Relaxed structures: AlB3As4

Hydrostatic pressure was applied to AlB3As4. The atoms and the lattice relaxed at each pressure.

AlB3As4 (R3m), relaxed in LDA (VASP):
{"group": "R3m", "cell": {"a": 3.485, "c": 35.183}, "sites": [["Al", "3a", 0, 0, 0.2512], ["As", "3a", 0, 0, 0.0651], ["As", "3a", 0, 0, 0.321], ["As", "3a", 0, 0, 0.5526], ["As", "3a", 0, 0, 0.809], ["B", "3a", 0, 0, 0.0065], ["B", "3a", 0, 0, 0.4942], ["B", "3a", 0, 0, 0.7504]]}

AlB3As4 (R3m), at 4 GPa, relaxed in r2SCAN (our DFT code):
{"group": "R3m", "cell": {"a": 3.483, "c": 34.992}, "sites": [["Al", "3a", 0, 0, 0.749], ["As", "3a", 0, 0, 0.1908], ["As", "3a", 0, 0, 0.4469], ["As", "3a", 0, 0, 0.6795], ["As", "3a", 0, 0, 0.935], ["B", "3a", 0, 0, 0.2496], ["B", "3a", 0, 0, 0.5056], ["B", "3a", 0, 0, 0.9937]]}

AlB3As4 (R3m), at 4 GPa, relaxed in PBEsol (our DFT code):
{"group": "R3m", "cell": {"a": 3.449, "c": 35.123}, "sites": [["Al", "3a", 0, 0, 0.2519], ["As", "3a", 0, 0, 0.0651], ["As", "3a", 0, 0, 0.3211], ["As", "3a", 0, 0, 0.5521], ["As", "3a", 0, 0, 0.8088], ["B", "3a", 0, 0, 0.0067], ["B", "3a", 0, 0, 0.4939], ["B", "3a", 0, 0, 0.7504]]}

AlB3As4 (R3m), at 4 GPa, relaxed in HSE06 (our DFT code):
{"group": "R3m", "cell": {"a": 3.473, "c": 34.966}, "sites": [["Al", "3a", 0, 0, 0.2511], ["As", "3a", 0, 0, 0.065], ["As", "3a", 0, 0, 0.3208], ["As", "3a", 0, 0, 0.5529], ["As", "3a", 0, 0, 0.8091], ["B", "3a", 0, 0, 0.0064], ["B", "3a", 0, 0, 0.4943], ["B", "3a", 0, 0, 0.7504]]}

AlB3As4 (R3m), at 4 GPa, relaxed in LDA (CP2K):
{"group": "R3m", "cell": {"a": 3.431, "c": 34.744}, "sites": [["Al", "3a", 0, 0, 0.2516], ["As", "3a", 0, 0, 0.065], ["As", "3a", 0, 0, 0.3209], ["As", "3a", 0, 0, 0.5526], ["As", "3a", 0, 0, 0.8089], ["B", "3a", 0, 0, 0.0065], ["B", "3a", 0, 0, 0.4941], ["B", "3a", 0, 0, 0.7504]]}

AlB3As4 (R3m), at 8 GPa, relaxed in r2SCAN (our DFT code):
{"group": "R3m", "cell": {"a": 3.446, "c": 34.709}, "sites": [["Al", "3a", 0, 0, 0.2513], ["As", "3a", 0, 0, 0.065], ["As", "3a", 0, 0, 0.3206], ["As", "3a", 0, 0, 0.5529], ["As", "3a", 0, 0, 0.8092], ["B", "3a", 0, 0, 0.0063], ["B", "3a", 0, 0, 0.4943], ["B", "3a", 0, 0, 0.7504]]}

AlB3As4 (R3m), at 8 GPa, relaxed in PBEsol (our DFT code):
{"group": "R3m", "cell": {"a": 3.408, "c": 34.884}, "sites": [["Al", "3a", 0, 0, 0.7477], ["As", "3a", 0, 0, 0.1913], ["As", "3a", 0, 0, 0.4482], ["As", "3a", 0, 0, 0.6788], ["As", "3a", 0, 0, 0.9349], ["B", "3a", 0, 0, 0.2496], ["B", "3a", 0, 0, 0.5062], ["B", "3a", 0, 0, 0.9933]]}

AlB3As4 (R3m), at 8 GPa, relaxed in HSE06 (our DFT code):
{"group": "R3m", "cell": {"a": 3.437, "c": 34.679}, "sites": [["Al", "3a", 0, 0, 0.2514], ["As", "3a", 0, 0, 0.0651], ["As", "3a", 0, 0, 0.3208], ["As", "3a", 0, 0, 0.5527], ["As", "3a", 0, 0, 0.8091], ["B", "3a", 0, 0, 0.0064], ["B", "3a", 0, 0, 0.4942], ["B", "3a", 0, 0, 0.7504]]}

AlB3As4 (R3m), at 8 GPa, relaxed in LDA (CP2K):
{"group": "R3m", "cell": {"a": 3.389, "c": 34.533}, "sites": [["Al", "3a", 0, 0, 0.252], ["As", "3a", 0, 0, 0.065], ["As", "3a", 0, 0, 0.321], ["As", "3a", 0, 0, 0.5522], ["As", "3a", 0, 0, 0.8088], ["B", "3a", 0, 0, 0.0065], ["B", "3a", 0, 0, 0.4939], ["B", "3a", 0, 0, 0.7503]]}

AlB3As4 (R3m), at 16 GPa, relaxed in r2SCAN (our DFT code):
{"group": "R3m", "cell": {"a": 3.377, "c": 34.287}, "sites": [["Al", "3a", 0, 0, 0.748], ["As", "3a", 0, 0, 0.191], ["As", "3a", 0, 0, 0.4475], ["As", "3a", 0, 0, 0.6792], ["As", "3a", 0, 0, 0.935], ["B", "3a", 0, 0, 0.2497], ["B", "3a", 0, 0, 0.5059], ["B", "3a", 0, 0, 0.9936]]}

AlB3As4 (R3m), at 16 GPa, relaxed in PBEsol (our DFT code):
{"group": "R3m", "cell": {"a": 3.338, "c": 34.51}, "sites": [["Al", "3a", 0, 0, 0.747], ["As", "3a", 0, 0, 0.1915], ["As", "3a", 0, 0, 0.4487], ["As", "3a", 0, 0, 0.6786], ["As", "3a", 0, 0, 0.9349], ["B", "3a", 0, 0, 0.2497], ["B", "3a", 0, 0, 0.5065], ["B", "3a", 0, 0, 0.9931]]}

AlB3As4 (R3m), at 16 GPa, relaxed in LDA (VASP):
{"group": "R3m", "cell": {"a": 3.332, "c": 34.354}, "sites": [["Al", "3a", 0, 0, 0.2529], ["As", "3a", 0, 0, 0.0651], ["As", "3a", 0, 0, 0.3213], ["As", "3a", 0, 0, 0.5515], ["As", "3a", 0, 0, 0.8085], ["B", "3a", 0, 0, 0.0068], ["B", "3a", 0, 0, 0.4936], ["B", "3a", 0, 0, 0.7503]]}

AlB3As4 (R3m), at 16 GPa, relaxed in HSE06 (our DFT code):
{"group": "R3m", "cell": {"a": 3.375, "c": 34.216}, "sites": [["Al", "3a", 0, 0, 0.7481], ["As", "3a", 0, 0, 0.191], ["As", "3a", 0, 0, 0.4476], ["As", "3a", 0, 0, 0.679], ["As", "3a", 0, 0, 0.9349], ["B", "3a", 0, 0, 0.2497], ["B", "3a", 0, 0, 0.506], ["B", "3a", 0, 0, 0.9936]]}
